Relaxed structures: ZrHfO4

In ZrHfO4, every Hf atom was replaced by Si, Ge or Nb. Each began in the structure of ZrHfO4, and the atoms and the lattice relaxed within its symmetry.

ZrSiO4 (P-4m2), unstable to distortion according to a learned potential, relaxed in LDA (Quantum ESPRESSO):
{"group": "P-4m2", "cell": {"a": 3.3, "c": 5.36}, "sites": [["O", "2g", 0, 0.5, 0.3608], ["O", "2g", 0, 0.5, 0.8099], ["Si", "1c", 0.5, 0.5, 0.5], ["Zr", "1a", 0, 0, 0]]}

ZrNbO4 (P-4m2), relaxed in LDA (Quantum ESPRESSO):
{"group": "P-4m2", "cell": {"a": 3.533, "c": 4.996}, "sites": [["Nb", "1c", 0.5, 0.5, 0.5], ["O", "2g", 0, 0.5, 0.296], ["O", "2g", 0, 0.5, 0.7836], ["Zr", "1a", 0, 0, 0]]}

ZrGeO4 (P-4m2), held on the lattice of ZrHfO4, relaxed in LDA (Quantum ESPRESSO):
{"group": "P-4m2", "cell": {"a": 3.544, "c": 5.096}, "sites": [["Ge", "1c", 0.5, 0.5, 0.5], ["O", "2g", 0, 0.5, 0.3327], ["O", "2g", 0, 0.5, 0.8154], ["Zr", "1a", 0, 0, 0]]}
